Relaxed structures: Bi2Sb2STe5

One point defect at a time was put into Bi2Sb2STe5: Te vacancy (site 1 of 5); Sb-on-Te antisite (site 1 of 5); Te vacancy (site 5 of 5). The perfect cell has 30 atoms. Its lattice was held, and the atoms relaxed.

Bi2Sb2STe5 (P1), relaxed in PBEsol:
30
Lattice="0.8782 -4.2563 -7.3017 10.1023 2.1281 -0.0529 -0.8782 -8.5126 7.3017" pbc="T T T"
Sb 8.687 -2.12 -5.236
Te 4.315 -4.255 -4.483
Te 10.368 -4.259 -3.712
Te 6.678 -6.382 -2.92
Te 6.678 -2.126 -2.92
Bi 2.324 -8.513 -2.201
Bi 2.324 -4.257 -2.201
Sb 8.123 -8.51 -1.402
Sb 8.123 -4.254 -1.402
Sb 8.123 0.002 -1.402
Te 3.892 -10.646 -0.728
Te 3.892 -6.39 -0.728
Te 3.892 -2.133 -0.728
Te 10.016 -6.385 -0.1
Te 10.016 -2.129 -0.1
S 6.656 -8.516 0.752
S 6.656 -4.259 0.752
S 6.656 -0.003 0.752
Bi 1.749 -10.641 1.459
Bi 1.749 -6.385 1.459
Bi 1.749 -2.128 1.459
Sb 7.809 -6.377 2.066
Sb 7.809 -2.12 2.066
Te 3.437 -8.512 2.819
Te 3.437 -4.255 2.819
Te 9.49 -8.516 3.59
Te 9.49 -4.259 3.59
Te 5.799 -6.382 4.382
Bi 1.446 -8.513 5.101
Te 9.138 -6.385 7.202

A neutral Te vacancy (site 1 of 5) in Bi2Sb2STe5 (P1), 30-atom cell, relaxed in PBEsol:
29
Lattice="0.8782 -4.2563 -7.3017 10.1023 2.1281 -0.0529 -0.8782 -8.5126 7.3017" pbc="T T T"
Sb 8.826 -2.105 -5.403
Te 4.304 -4.143 -4.456
Te 10.421 -4.202 -3.687
Te 6.671 -6.278 -2.884
Bi 2.313 -8.496 -2.208
Bi 2.34 -4.233 -2.179
Sb 8.091 -8.496 -1.478
Sb 7.986 -0.381 -1.419
Sb 8.065 -3.941 -1.306
Te 3.863 -10.638 -0.72
Te 3.902 -6.394 -0.723
Te 3.95 -2.117 -0.736
Te 9.914 2.013 -0.174
Te 9.945 -6.309 -0.142
Te 10.061 -2.095 -0.025
S 6.698 -8.545 0.72
S 6.682 -0.075 0.731
S 6.66 -4.155 0.789
Bi 1.598 -10.654 1.35
Bi 1.786 -6.4 1.472
Bi 1.861 -2.093 1.534
Sb 7.81 -6.403 2.11
Sb 7.797 -2.089 2.161
Te 3.416 -8.607 2.762
Te 3.481 -4.269 2.863
Te 9.466 -8.529 3.6
Te 9.504 -4.292 3.605
Te 5.795 -6.507 4.405
Bi 1.539 -8.535 5.058

A neutral Sb-on-Te antisite (site 1 of 5) in Bi2Sb2STe5 (P1), 30-atom cell, relaxed in PBEsol:
30
Lattice="0.8782 -4.2563 -7.3017 10.1023 2.1281 -0.0529 -0.8782 -8.5126 7.3017" pbc="T T T"
Sb 8.613 -2.184 -5.22
Te 4.352 -4.226 -4.476
Te 10.399 -4.255 -3.717
Te 6.675 -6.397 -2.901
Sb 6.511 -2.123 -2.935
Bi 2.362 -8.527 -2.188
Bi 2.377 -4.258 -2.211
Sb 8.141 -8.515 -1.379
Sb 8.001 -4.194 -1.438
Sb 8.005 -0.021 -1.43
Te 3.99 -2.138 -0.758
Te 3.918 -10.646 -0.719
Te 3.918 -6.388 -0.715
Te 10.041 -6.37 -0.098
Te 10.022 -2.111 -0.1
S 6.67 -8.523 0.763
S 6.655 -4.236 0.76
S 6.618 0.038 0.752
Bi 1.71 -10.625 1.433
Bi 1.765 -6.373 1.455
Bi 1.719 -2.116 1.456
Sb 7.867 -6.431 2.072
Sb 7.858 -2.18 2.065
Te 3.46 -8.508 2.813
Te 3.444 -4.232 2.815
Te 9.501 -8.519 3.61
Te 9.505 -4.258 3.592
Te 5.786 -6.362 4.381
Bi 1.479 -8.54 5.112
Te 9.165 -6.394 7.205

A neutral Te vacancy (site 5 of 5) in Bi2Sb2STe5 (P1), 30-atom cell, relaxed in PBEsol:
29
Lattice="0.8782 -4.2563 -7.3017 10.1023 2.1281 -0.0529 -0.8782 -8.5126 7.3017" pbc="T T T"
Sb 8.667 -2.142 -5.252
Te 10.379 -4.263 -3.742
Te 6.721 -6.306 -2.917
Te 6.689 -2.224 -2.923
Bi 2.349 -8.521 -2.184
Bi 2.149 -4.236 -2.203
Sb 8.09 -8.497 -1.413
Sb 8.292 -4.242 -1.373
Sb 8.057 -0.025 -1.449
Te 3.845 -6.325 -0.78
Te 3.869 -10.689 -0.694
Te 3.827 -2.14 -0.712
Te 10.076 -6.454 -0.04
Te 0.031 -4.165 0.021
S 6.633 -8.494 0.719
S 6.706 -4.233 0.724
S 6.644 -0.034 0.717
Bi 1.752 -10.91 1.533
Bi 1.794 -6.391 1.488
Bi 1.824 -1.802 1.579
Sb 7.792 -6.368 2.052
Sb 7.776 -2.162 2.076
Te 3.432 -8.633 2.79
Te 3.418 -4.143 2.81
Te 9.447 -8.511 3.552
Te 9.495 -4.257 3.571
Te 5.749 -6.377 4.359
Bi 1.485 -8.534 5.073
Te 9.099 -6.404 7.142
